Relaxed structures: In2Ga2AlN5

One point defect at a time was put into In2Ga2AlN5: N interstitial; Ga interstitial; O interstitial. The perfect cell has 30 atoms. Its lattice was held, and the atoms relaxed.

A neutral N interstitial in In2Ga2AlN5 (Cm), 30-atom cell, spin-polarized, relaxed in r2SCAN:
31
Lattice="-5.4575 -4.9317 -0.0026 5.4575 -4.9317 0.0026 -3.9658 0 7.08" pbc="T T T"
In 0.074 -6.634 0.124
In -5.363 -4.888 0.172
N -3.247 -5.013 0.527
N 2.194 -3.368 0.596
N 2.174 -6.653 0.676
Al -2.738 -3.4 1.416
Al -2.961 -6.638 1.492
Al 2.531 -4.983 1.561
N -0.935 -3.35 1.821
N -1.132 -6.59 1.897
N -6.532 -4.948 1.969
Ga -0.493 -4.981 2.833
Ga -0.516 -1.71 2.821
Ga -0.801 -8.205 2.943
N -3.602 -3.78 2.978
N -4.023 -6.722 3.096
N 1.451 -4.89 3.128
N -4.479 -2.876 3.451
Ga -3.593 -8.262 4.198
Ga -3.392 -5.241 4.161
Ga -3.517 -1.443 4.247
N -1.614 -1.722 4.419
N -1.497 -5.067 4.483
N -1.73 -8.265 4.6
In -6.414 -5.024 5.615
In -1.044 -3.362 5.649
In -0.944 -6.659 5.748
N -4.29 -5.023 5.845
N -4.411 -8.245 5.929
N -4.298 -1.595 5.996
In -3.818 -3.347 7.075

A neutral N interstitial in In2Ga2AlN5 (Cm), 30-atom cell, spin-polarized, relaxed in PBEsol:
31
Lattice="-5.4548 -4.9319 -0.0006 5.4548 -4.9319 0.0006 -3.9664 0 7.069" pbc="T T T"
In 0.072 -6.634 0.124
In -5.363 -4.888 0.172
N -3.251 -5.011 0.523
N 2.193 -3.367 0.59
N 2.169 -6.651 0.671
Al -2.735 -3.399 1.408
Al -2.965 -6.637 1.489
Al 2.529 -4.981 1.554
N -0.928 -3.348 1.816
N -1.131 -6.585 1.894
N -6.526 -4.945 1.968
Ga -0.493 -4.979 2.828
Ga -0.515 -1.708 2.815
Ga -0.8 -8.202 2.939
N -3.595 -3.785 2.979
N -4.024 -6.726 3.095
N 1.447 -4.888 3.124
N -4.471 -2.881 3.44
Ga -3.594 -8.264 4.196
Ga -3.39 -5.25 4.16
Ga -3.519 -1.443 4.239
N -1.616 -1.723 4.412
N -1.495 -5.067 4.48
N -1.73 -8.264 4.598
In -6.414 -5.025 5.606
In -1.046 -3.361 5.64
In -0.944 -6.66 5.742
N -4.294 -5.025 5.839
N -4.414 -8.245 5.925
N -4.299 -1.596 5.988
In -3.818 -3.349 7.059

A neutral Ga interstitial in In2Ga2AlN5 (Cm), 30-atom cell, relaxed in r2SCAN:
31
Lattice="-5.4575 -4.9317 -0.0026 5.4575 -4.9317 0.0026 -3.9658 0 7.08" pbc="T T T"
In -0.112 -6.626 0.046
In -5.308 -4.868 0.379
N 1.963 -6.608 0.69
N -3.245 -4.939 0.699
N 2.048 -3.379 0.696
Al -2.987 -6.64 1.519
Al -2.986 -3.292 1.526
Al 2.41 -4.995 1.588
N -1.129 -3.286 1.818
N -1.163 -6.626 1.91
N 4.27 -4.962 1.984
Ga -0.496 -1.711 2.745
Ga -0.736 -4.94 2.777
Ga -0.627 -8.207 2.9
N -4.057 -6.601 3.065
N -4.131 -3.33 3.087
N 1.302 -4.995 3.236
Ga -3.231 -1.929 4.025
Ga -3.579 -8.167 4.081
Ga -3.718 -4.966 4.096
N -1.868 -4.843 4.364
N -1.397 -1.745 4.353
N -1.729 -8.289 4.473
Ga 0.639 -5.397 5.133
In -1.391 -6.585 5.685
In -6.663 -5.033 5.677
In -1.199 -3.323 5.747
N -4.464 -8.427 5.826
N -4.515 -4.968 5.848
N -3.45 -1.553 5.969
In -4.004 -3.297 7.066

A neutral Ga interstitial in In2Ga2AlN5 (Cm), 30-atom cell, relaxed in PBEsol:
31
Lattice="-5.4548 -4.9319 -0.0006 5.4548 -4.9319 0.0006 -3.9664 0 7.069" pbc="T T T"
In -0.114 -6.622 0.043
In -5.303 -4.859 0.383
N 1.955 -6.609 0.686
N -3.24 -4.938 0.696
N 2.038 -3.381 0.687
Al -2.99 -6.642 1.509
Al -2.984 -3.29 1.525
Al 2.407 -4.996 1.582
N -1.124 -3.288 1.815
N -1.161 -6.627 1.904
N 4.27 -4.961 1.981
Ga -0.492 -1.712 2.737
Ga -0.732 -4.943 2.771
Ga -0.627 -8.207 2.896
N -4.053 -6.6 3.063
N -4.132 -3.332 3.086
N 1.299 -4.997 3.229
Ga -3.232 -1.92 4.011
Ga -3.58 -8.168 4.076
Ga -3.717 -4.967 4.092
N -1.396 -1.747 4.348
N -1.862 -4.854 4.364
N -1.729 -8.294 4.468
Ga 0.629 -5.397 5.129
In -1.394 -6.597 5.682
In -6.664 -5.036 5.67
In -1.203 -3.326 5.738
N -4.467 -8.419 5.823
N -4.519 -4.966 5.842
N -3.437 -1.546 5.966
In -4.012 -3.291 7.047

A neutral O interstitial in In2Ga2AlN5 (Cm), 30-atom cell, relaxed in r2SCAN:
31
Lattice="-5.4575 -4.9317 -0.0026 5.4575 -4.9317 0.0026 -3.9658 0 7.08" pbc="T T T"
In -0.047 -3.23 0.027
In 0.095 -6.57 0.107
In -5.385 -4.917 0.068
O 2.137 -4.224 0.347
N 2.026 -2.711 0.289
N -3.298 -4.905 0.635
N 2.175 -6.755 0.664
Al -2.887 -6.463 1.598
Al -2.903 -3.362 1.603
Al 2.613 -5.235 1.678
N -1.033 -6.599 1.931
N -6.465 -4.957 1.919
N -1.016 -3.319 1.929
Ga -0.44 -1.658 2.839
Ga -0.493 -8.241 2.884
Ga -0.466 -4.961 2.856
N -3.962 -6.588 3.165
N 1.482 -4.954 3.158
N -3.996 -3.314 3.178
Ga -3.455 -8.238 4.148
Ga -3.501 -4.938 4.187
Ga -3.516 -1.667 4.178
N -1.584 -4.928 4.438
N -1.592 -1.588 4.382
N -1.562 -8.221 4.49
In -0.937 -3.234 5.518
In -1.072 -6.54 5.709
In -6.482 -4.951 5.697
N -4.315 -8.2 5.881
N -4.36 -4.944 5.906
N -4.423 -1.577 5.851

A neutral O interstitial in In2Ga2AlN5 (Cm), 30-atom cell, relaxed in PBEsol:
31
Lattice="-5.4548 -4.9319 -0.0006 5.4548 -4.9319 0.0006 -3.9664 0 7.069" pbc="T T T"
In -0.058 -3.219 0.023
In 0.097 -6.562 0.107
In -5.386 -4.91 0.068
O 2.135 -4.246 0.343
N 2.022 -2.751 0.287
N -3.302 -4.917 0.626
N 2.173 -6.761 0.658
Al -2.888 -6.478 1.589
Al -2.903 -3.371 1.6
Al 2.617 -5.245 1.686
N -1.03 -6.601 1.926
N -6.453 -4.953 1.919
N -1.014 -3.319 1.925
Ga -0.435 -1.658 2.83
Ga -0.49 -8.238 2.88
Ga -0.465 -4.962 2.85
N -3.959 -6.589 3.165
N 1.477 -4.952 3.161
N -3.995 -3.313 3.177
Ga -3.454 -8.237 4.146
Ga -3.499 -4.938 4.181
Ga -3.517 -1.666 4.173
N -1.584 -4.921 4.433
N -1.594 -1.576 4.37
N -1.561 -8.214 4.487
In -0.936 -3.221 5.501
In -1.076 -6.531 5.702
In -6.479 -4.945 5.688
N -4.428 -1.567 5.843
N -4.317 -8.192 5.876
N -4.361 -4.938 5.901
